Relaxed structures: Mg3PSb

Hydrostatic pressure was applied to Mg3PSb. The atoms and the lattice relaxed at each pressure.

Mg3PSb (P3m1), at 2 GPa, relaxed in PBEsol (VASP):
{"group": "P3m1", "cell": {"a": 4.307, "c": 6.748}, "sites": [["Mg", "1a", 0, 0, 0.9841], ["Mg", "1b", "1/3", "2/3", 0.3811], ["Mg", "1c", "2/3", "1/3", 0.6598], ["P", "1b", "1/3", "2/3", 0.7613], ["Sb", "1c", "2/3", "1/3", 0.2137]]}

Mg3PSb (P3m1), at 4 GPa, relaxed in PBEsol (VASP):
{"group": "P3m1", "cell": {"a": 4.267, "c": 6.665}, "sites": [["Mg", "1a", 0, 0, 0.9826], ["Mg", "1b", "1/3", "2/3", 0.3815], ["Mg", "1c", "2/3", "1/3", 0.6593], ["P", "1b", "1/3", "2/3", 0.7638], ["Sb", "1c", "2/3", "1/3", 0.2129]]}

Mg3PSb (P3m1), at 6 GPa, relaxed in PBEsol (VASP):
{"group": "P3m1", "cell": {"a": 4.231, "c": 6.594}, "sites": [["Mg", "1a", 0, 0, 0.9814], ["Mg", "1b", "1/3", "2/3", 0.3819], ["Mg", "1c", "2/3", "1/3", 0.6589], ["P", "1b", "1/3", "2/3", 0.7658], ["Sb", "1c", "2/3", "1/3", 0.212]]}
